Hexagonal Zr3V2GaSn3 from first principles

The starting structure is that of Zr5GaSn3 (P63/mcm), with the Zr on one of its sites replaced by V.

Method
VASP relaxed the atoms and the lattice in PBE, with PBE PAW potentials (V_pv, Ga_d, Zr_sv, Sn_d), a 520 eV cutoff, Gaussian smearing of 0.1 eV and 4×4×5 k-points along the computed cell's own vectors. The spins are collinear and spin–orbit coupling is left out, so no moment has an orbital part. An atom's moment is the part within a sphere round it, so the atoms' moments needn't add up to the cell's.

Computing times, on virtual CPUs of a shared server
Method | k-points | Work | Runs | Total CPU time
PBE (VASP) | 4×4×5 | 1 cell of 18 atoms, relaxed | 4 | 2 h
A total includes any relaxation, mostly from another method's geometry, and further runs for band edges, spin states, other properties or references, whose cells and meshes can differ.

The PBE formation energy is against the pure elements, each relaxed by the same method, and has no fitted corrections. In a test on known compounds, such values lay typically 0.05 eV per atom from measured enthalpies, and over 0.18 in one case of ten. It doesn't show whether the crystal is stable against other compounds.

Structure
The crystal is hexagonal (P63/mcm). Its 18-atom cell in extended XYZ format, in Å:
18
Lattice="8.4744 0 0 -4.2372 7.339 0 0 0 5.6459" pbc="T T T"
V 4.237 2.446 2.823
V 0 4.893 0
V 4.237 2.446 0
V 0 4.893 2.823
Ga 0 0 0
Ga 0 0 2.823
Zr -1.139 1.973 1.411
Zr 6.196 0 4.234
Zr 3.098 5.366 1.411
Zr -3.098 5.366 4.234
Zr 1.139 1.973 4.234
Zr 2.279 0 1.411
Sn 5.138 0 1.411
Sn 3.337 0 4.234
Sn 1.668 2.89 1.411
Sn -2.569 4.449 1.411
Sn -1.668 2.89 4.234
Sn 2.569 4.449 4.234

Spin moments in μB, in the same order of atoms:
PBE: 0.00 0.00 0.00 0.00 0.00 0.00 0.00 0.00 0.00 0.00 0.00 0.00 0.00 0.00 0.00 0.00 0.00 0.00

Results
Net spin moment of the 18-atom cell: PBE gives 0.00 μB
Formation energy: PBE gives −0.386 eV/atom
Volume: PBE gives 19.51 Å³ per atom

In PBE the state given has no atom with a moment of 0.1 μB or more, and no gap or one of under 0.1 eV. Its spins started with sizes of 2.5 μB on V. The crystal was first relaxed from a start with parallel spins, and two other patterns of signs were then tried at that geometry. Both ended with much the same moments as the first. An order that wasn't tried may lie lower. The relaxation kept the symmetry of the atoms and their starting spins. Any distortions of under 0.02 Å were then averaged out.